Crystal record: Pb4ZnCuO6 (C2/m)

Pb4ZnCuO6 was built from Ba2CuO3 (Immm) by replacing 50% of the Cu by Co in an ordered pattern, then replacing Co by Zn, then replacing Ba by Pb.

We optimised the atoms and lattice with plane-wave r2SCAN in our DFT code, keeping the symmetry. We then ran the hybrid HSE06 (VASP) on the result. For comparison we relaxed it with PBEsol (our DFT code).

Computing times, on virtual CPUs of a shared AMD EPYC server
Method | k-points | One run
r2SCAN (our DFT code) | 6×5×6 | 3.1 min on 1 CPU
PBEsol (our DFT code) | 6×5×6 | 93 s on 1 CPU
r2SCAN (our DFT code, second run) | 6×5×6 | 94 s on 1 CPU
HSE06 (VASP) | 3×3×3 | not given
PBEsol+DMFT (w2dynamics) | 8×6×8 | not given
One run is the wall time to compute the 12-atom cell from scratch, at fixed geometry with those k-points, plus any analysis of its bands, orbitals and charges, which differs between methods. DMFT's k-points and times are for primitive cells, which can have fewer atoms, and one run covers its bands and all the iterations of its loop.

A machine-learned potential finds that this structure, once disturbed, distorts and gains at least 80 meV per atom. Spin-orbit coupling is left out of the properties listed below, though the crystal holds Pb. The density of states is a broadened average over interpolated bands, and can be 20% or more from the value at the Fermi level itself. Bulk Pb4ZnCuO6 was computed with parallel spins. At its relaxed geometry under PBEsol, the lower of two antiparallel starts ends within 15 meV per magnetic atom, so the true order is left open.

The crystal is monoclinic (C2/m). Its primitive cell in POSCAR format:
Pb4ZnCuO6
1.0
3.5244 3.9928 0
3.5588 -4.0231 0
-1.7622 -1.9964 -6.5733
O Zn Cu Pb
6 1 1 4
Direct
0.3069 0.7677 0
0.6931 0.2323 0
0.3401 0.5 0.6803
0.8587 0 0.7175
0.1413 0 0.2825
0.6599 0.5 0.3197
0 0 0
0.5 0.5 0
0.1553 0.5 0.3106
0.6447 0 0.2895
0.3553 0 0.7105
0.8447 0.5 0.6894

Property | r2SCAN | HSE06 | PBEsol
Band gap (eV) | 0.04 | 0.87 | 0.00
Formation energy (eV/atom) | −1.003 | n/a | −0.907
Spin moment per atom (μB) | 0.08 | 0.08 | 0.08
Volume per atom (Å³) | 15.55 | n/a | 15.13
Density of states within 0.4 eV of E_F (states/eV per atom) | n/a | n/a | 0.15
Highest phonon at Γ (cm⁻¹) | 590 | n/a | 538

The r2SCAN gap is so narrow that the bands may be crossed or inverted. Dynamical mean-field theory (PBEsol+DMFT in w2dynamics; U = 9.4 eV and J = 0.98 eV on Cu d; a static U of 8 eV on O p) describes the paramagnet at 600 K. Such results depend on U and J, and a gap is typically 0.6 eV off. The paramagnet is an insulator, whose states are 21% Cu d just below the gap and 59% just above. It has a gap of about 1.2 eV and unscreened d moments of up to 0.8 μB.

At 0 K, r2SCAN finds it unstable, with imaginary vibration at the zone centre (down to 185i cm⁻¹).